Relaxed structures: TaMo7N8

One point defect at a time was put into TaMo7N8: N vacancy (site 4 of 4); Mo vacancy (site 3 of 3). The perfect cell has 32 atoms. Its lattice was held, and the atoms relaxed.

A neutral N vacancy (site 4 of 4) in TaMo7N8 (P3m1), 32-atom cell, relaxed in PBE (VASP):
{"group": "P3m1", "cell": {"a": 5.761, "c": 11.386}, "sites": [["Mo", "1a", 0, 0, 0.4938], ["Mo", "1a", 0, 0, 0.995], ["Mo", "3d", 0.0105, 0.5052, 0.9952], ["Mo", "3d", 0.5006, 0.0011, 0.4973], ["Mo", "3d", 0.5048, 0.0095, 0.7467], ["Mo", "3d", 0.5052, 0.0103, 0.2441], ["N", "1b", "1/3", "2/3", 0.8666], ["N", "1c", "2/3", "1/3", 0.1192], ["N", "1c", "2/3", "1/3", 0.6163], ["N", "3d", 0.167, 0.334, 0.1217], ["N", "3d", 0.167, 0.334, 0.6211], ["N", "3d", 0.3317, 0.1659, 0.8725], ["N", "3d", 0.3327, 0.1664, 0.3716], ["Ta", "1a", 0, 0, 0.2456], ["Ta", "1a", 0, 0, 0.7447]]}

A neutral Mo vacancy (site 3 of 3) in TaMo7N8 (P3m1), 32-atom cell, relaxed in PBE (VASP):
{"group": "P3m1", "cell": {"a": 5.761, "c": 11.386}, "sites": [["Mo", "1a", 0, 0, 0.9932], ["Mo", "3d", 0.0211, 0.5106, 0.997], ["Mo", "3d", 0.0233, 0.5117, 0.496], ["Mo", "3d", 0.5081, 0.0161, 0.7453], ["Mo", "3d", 0.5085, 0.017, 0.2476], ["N", "1b", "1/3", "2/3", 0.3628], ["N", "1b", "1/3", "2/3", 0.8623], ["N", "1c", "2/3", "1/3", 0.1119], ["N", "1c", "2/3", "1/3", 0.6104], ["N", "3d", 0.1659, 0.3318, 0.1239], ["N", "3d", 0.1688, 0.3376, 0.6205], ["N", "3d", 0.3302, 0.1651, 0.8715], ["N", "3d", 0.3406, 0.1703, 0.3752], ["Ta", "1a", 0, 0, 0.257], ["Ta", "1a", 0, 0, 0.7313]]}
